Crystal record: ReTeMoO9 (Amm2)

This crystal was derived from W2MoO9 (Cmmm; itself made from WO3 by substitution) by replacing 50% of the W by Te in an ordered pattern, then replacing W by Cr, then replacing Cr by Re.

PBE: plane-wave DFT (VASP), gave the structure
SevenNet-l3i5: machine-learned potential, relaxed for itself

Computing times, on virtual CPUs of a shared server
Method | k-points | One run
PBE (VASP) | 6×6×8 | 3.9 min on 4 CPUs
r2SCAN (VASP) | 6×6×8 | 5.5 min on 8 CPUs
SevenNet-l3i5 | n/a | under 1 s on 1 CPU
One run is the wall time to compute the 12-atom cell from scratch, at fixed geometry with those k-points, plus any analysis of its bands, orbitals and charges, which differs between methods.

A machine-learned potential finds that this structure, once disturbed, distorts and gains at least 25 meV per atom. The density of states is a broadened average over interpolated bands, and can be 20% or more from the value at the Fermi level itself. The orbitals' densities at the program's own Fermi level add up to more than the PBE density of states. Two such values in three are over 10% too low, and some by half.

Property | Method and value
Formation energy (eV/atom) | PBE gives −1.377
Volume per atom (Å³) | PBE gives 15.83, SevenNet-l3i5 gives 15.77
Density of states within 0.4 eV of E_F (states/eV per atom) | PBE gives 0.06

It has no band gap in PBE.

At 0 K, SevenNet-l3i5 finds it unstable, with imaginary vibration at the zone centre (down to 235i cm⁻¹).

The crystal is orthorhombic (Amm2). Its primitive cell in POSCAR format:
ReTeMoO9
1.0
2.7788 -9.0206 0
2.7788 9.0206 0
0 0 3.7882
O Mo Te Re
9 1 1 1
Direct
0.5336 0.9895 0
0.3337 0.188 0
0.1702 0.8298 0.5
0.812 0.6663 0
0.6693 0.8272 0
0.4935 0.5065 0.5
0.1728 0.3307 0
0.0105 0.4664 0
0.849 0.151 0.5
0.485 0.515 0
0.1363 0.8637 0
0.8341 0.1659 0